Triclinic CuCoCl3Br from first principles

CuCoCl3Br was modelled from CuFeCl3Br (P1) by replacing Fe by Co.

Our DFT code relaxed the cell in PBEsol, with our DFT code's soft PAW datasets, plane waves to 420 eV, Gaussian smearing of 0.1 eV. A copy was also relaxed with the machine-learned potential PET-OMat-S.

Computing times, on virtual CPUs of a shared AMD EPYC server
Method | k-points | One run
PBEsol (our DFT code) | 6×6×4 | 2.6 min on 2 CPUs
HSE06 (VASP) | 4×4×2 | not given
PET-OMat-S | n/a | under 1 s on 1 CPU
One run is the wall time to compute the 12-atom cell from scratch, at fixed geometry with those k-points, plus any analysis of its bands, orbitals and charges, which differs between methods.

PBEsol often misses the gap of magnetic compounds like this one. The formation energy's elemental references include the Br2 molecule. The density of states is a broadened average over interpolated bands, and can be 20% or more from the value at the Fermi level itself. Bulk CuCoCl3Br was computed with one antiparallel order, which can lower its symmetry. At its relaxed geometry under PBEsol, the parallel order ends within 15 meV per magnetic atom, so the true order is left open.

Formation energy (eV/atom): PBEsol gives −0.539, PET-OMat-S gives −0.686
Volume per atom (Å³): PBEsol gives 24.98, PET-OMat-S gives 28.05
Bulk modulus (GPa): PET-OMat-S gives 6
Density of states within 0.4 eV of E_F (states/eV per atom): PBEsol gives 0.68

It has no band gap in PBEsol. r2SCAN in our DFT code has no result, as its relaxation didn't settle in 14 steps. The hybrid HSE06 in our DFT code has no result, as its electronic state failed the program's own checks.

At 0 K, PET-OMat-S finds no imaginary vibration in a supercell of 48 atoms.

The crystal is triclinic (P1). Its 12-atom cell in fractional coordinates:
a, b, c = 5.427, 5.477, 10.087 Å; α, β, γ = 88.76°, 89.81°, 90.1°
Cl 0.2595 0.2194 0.123
Cl 0.2757 0.7527 0.3712
Cl 0.7398 0.7701 0.1222
Cl 0.7595 0.7194 0.623
Cl 0.7757 0.2527 0.8712
Cl 0.2398 0.2701 0.6222
Co 0.4999 0.9905 0.2444
Co 0.9999 0.4905 0.7444
Cu 0.0005 0 0.9999
Cu 0.5005 0.5 0.4999
Br 0.7485 0.2367 0.3705
Br 0.2485 0.7367 0.8705